Relaxed structures: NbCr2

In NbCr2, every Nb atom was replaced by Zr or Ta. Each began in the structure of NbCr2, and the atoms and the lattice relaxed within its symmetry.

NbCr2 (Fd-3m), relaxed in LAK (VASP):
{"group": "Fd-3m", "origin": 2, "cell": {"a": 7.011}, "sites": [["Cr", "16d", 0, 0, 0.5], ["Nb", "8a", 0.125, 0.125, 0.125]]}

ZrCr2 (Fd-3m), relaxed in r2SCAN (VASP):
{"group": "Fd-3m", "origin": 2, "cell": {"a": 7.093}, "sites": [["Cr", "16d", 0, 0, 0.5], ["Zr", "8a", 0.125, 0.125, 0.125]]}

ZrCr2 (Fd-3m), relaxed in LDA (GPAW):
{"group": "Fd-3m", "origin": 2, "cell": {"a": 6.982}, "sites": [["Cr", "16d", 0, 0, 0.5], ["Zr", "8a", 0.125, 0.125, 0.125]]}

ZrCr2 (Fd-3m), relaxed in OFR2 (VASP):
{"group": "Fd-3m", "origin": 2, "cell": {"a": 7.053}, "sites": [["Cr", "16d", 0, 0, 0.5], ["Zr", "8a", 0.125, 0.125, 0.125]]}

ZrCr2 (Fd-3m), relaxed in LAK (VASP):
{"group": "Fd-3m", "origin": 2, "cell": {"a": 7.205}, "sites": [["Cr", "16d", 0, 0, 0.5], ["Zr", "8a", 0.125, 0.125, 0.125]]}

ZrCr2 (Fd-3m), held on the lattice of NbCr2, spin-polarized, relaxed in r2SCAN (VASP):
{"group": "Fd-3m", "origin": 2, "cell": {"a": 6.898}, "sites": [["Cr", "16d", 0, 0, 0.5], ["Zr", "8a", 0.125, 0.125, 0.125]]}

ZrCr2 (Fd-3m), held on the lattice of NbCr2, spin-polarized, relaxed in PBEsol (VASP):
{"group": "Fd-3m", "origin": 2, "cell": {"a": 6.864}, "sites": [["Cr", "16d", 0, 0, 0.5], ["Zr", "8a", 0.125, 0.125, 0.125]]}

ZrCr2 (Fd-3m), held on the lattice of NbCr2, spin-polarized, relaxed in LDA (GPAW):
{"group": "Fd-3m", "origin": 2, "cell": {"a": 6.81}, "sites": [["Cr", "16d", 0, 0, 0.5], ["Zr", "8a", 0.125, 0.125, 0.125]]}

ZrCr2 (Fd-3m), held on the lattice of NbCr2, spin-polarized, relaxed in OFR2 (VASP):
{"group": "Fd-3m", "origin": 2, "cell": {"a": 6.863}, "sites": [["Cr", "16d", 0, 0, 0.5], ["Zr", "8a", 0.125, 0.125, 0.125]]}

ZrCr2 (Fd-3m), held on the lattice of NbCr2, spin-polarized, relaxed in LAK (VASP):
{"group": "Fd-3m", "origin": 2, "cell": {"a": 7.011}, "sites": [["Cr", "16d", 0, 0, 0.5], ["Zr", "8a", 0.125, 0.125, 0.125]]}
